Orthorhombic Ca2ScO3 from first principles

The starting structure is a calculated one from the Alexandria database (agm003417096).

The geometry is from r2SCAN (our DFT code, 500 eV cutoff) under symmetry constraints. Values from the hybrid HSE06 (our DFT code) follow a separate relaxation.

Computing times, on virtual CPUs of a shared AMD EPYC server
Method | k-points | One run
r2SCAN (our DFT code) | 11×11×11 | 57 s on 1 CPU
rSCAN (VASP) | 11×11×11 | not given
MS1 (VASP) | 11×11×11 | not given
HSE12 (our DFT code) | 9×9×9 | 51 s on 6 CPUs
HSE06 (our DFT code) | 9×9×9 | 40 s on 6 CPUs
One run is the wall time to compute the 6-atom cell from scratch, at fixed geometry with those k-points, plus any analysis of its bands, orbitals and charges, which differs between methods.

The plasma energy is the unscreened one, from the bands' slopes on the Fermi surface, which was sampled on a fine grid of its own, and not on the k-mesh. It is not the plasmon's energy, which is shifted by transitions between bands. Among metals that have been measured, Drude fits to optical data mostly come within 10% of such values for simple and noble metals. They are up to about 40% lower for transition metals and their compounds, and lower still for strongly correlated ones. The mean over directions is a root mean square. The resistivity is only the part that phonons cause in a perfect, ordered crystal, by the Boltzmann equation with harmonic phonons and no thermal expansion. In tests, half of 74 compounds measured 1.1 to 2 times r2SCAN's value, or 1.2 to 2.1 times PBEsol's, in part from their defects. A quarter measured more, carbides often several times as much, and a few about a third less than was computed. Oxides are less sure: in IrO₂, both functionals give only about a quarter of a clean crystal's value. The mean over directions is the inverse of the mean conductivity, and is near a polycrystal's value. HSE06 tends to make a metal's bands too wide and its moments too large, so a GGA is often nearer to measurement.

The crystal is orthorhombic (Immm). Its primitive cell in extended XYZ format, in Å:
6
Lattice="-3.2705 0 0 0 4.6671 0 1.6352 -2.3335 -4.9653" pbc="T T T"
O 0 2.334 0
O 0 2.334 -3.457
O -1.635 0 -1.508
Ca -1.635 2.334 -1.665
Ca 0 0 -3.3
Sc 0 0 0

Property | r2SCAN | HSE06
Formation energy (eV/atom) | −3.141 | −2.909
Volume per atom (Å³) | 12.63 | 12.61
Resistivity from phonons at 300 K (mean over directions), in μΩ cm | 23.6 | n/a
Drude plasma energy (mean over directions), in eV | 4.23 | n/a

It has no band gap in r2SCAN, and the states at the Fermi level are mainly Sc d and Ca d. It has none in HSE12 or HSE06 either.

At 0 K, r2SCAN finds no imaginary vibration in a supercell of 384 atoms.